Relaxed structures: VMoO5

The amount of N in VMoO5 was varied, by putting it in place of one O atom (1-fold site) in cells of 28 and 14 atoms. In each cell the atoms and the lattice relaxed.

VMoO5 (P4/n), spin-polarized, relaxed in LDA (SIESTA) (doubtful):
{"group": "P4/n", "origin": 2, "cell": {"a": 6.582, "c": 3.924}, "sites": [["Mo", "2b", 0.25, 0.75, 0.5], ["O", "2c", 0.25, 0.25, 0.2552], ["O", "8g", 0.03, 0.7858, 0.2433], ["V", "2c", 0.25, 0.25, 0.8395]]}

N substituting for O (1-fold site) in VMoO5 (P4/n), 10% N, spin-polarized, relaxed in r2SCAN (VASP) (doubtful: the cell's symmetry or starting geometry may have kept it from a lower structure):
{"group": "P4mm", "cell": {"a": 6.681, "c": 4.285}, "sites": [["Mo", "2c", 0, 0.5, 0.5015], ["N", "1b", 0.5, 0.5, 0.8004], ["O", "1a", 0, 0, 0.2126], ["O", "4e", 0, 0.2828, 0.7358], ["O", "4f", 0.2138, 0.5, 0.2586], ["V", "1a", 0, 0, 0.8367], ["V", "1b", 0.5, 0.5, 0.1697]]}

N substituting for O (1-fold site) in VMoO5 (P4/n), 10% N, spin-polarized, relaxed in PBEsol (GPAW):
{"group": "P4mm", "cell": {"a": 6.65, "c": 4.29}, "sites": [["Mo", "2c", 0, 0.5, 0.5034], ["N", "1b", 0.5, 0.5, 0.8039], ["O", "1a", 0, 0, 0.2035], ["O", "4e", 0, 0.2803, 0.7345], ["O", "4f", 0.2121, 0.5, 0.2609], ["V", "1a", 0, 0, 0.8319], ["V", "1b", 0.5, 0.5, 0.1726]]}

N substituting for O (1-fold site) in VMoO5 (P4/n), 10% N, spin-polarized, relaxed in LDA (SIESTA) (doubtful):
{"group": "P4mm", "cell": {"a": 6.629, "c": 4.005}, "sites": [["Mo", "2c", 0, 0.5, 0.5051], ["N", "1b", 0.5, 0.5, 0.7621], ["O", "1a", 0, 0, 0.2441], ["O", "4e", 0, 0.277, 0.7526], ["O", "4f", 0.2136, 0.5, 0.242], ["V", "1a", 0, 0, 0.8412], ["V", "1b", 0.5, 0.5, 0.1642]]}
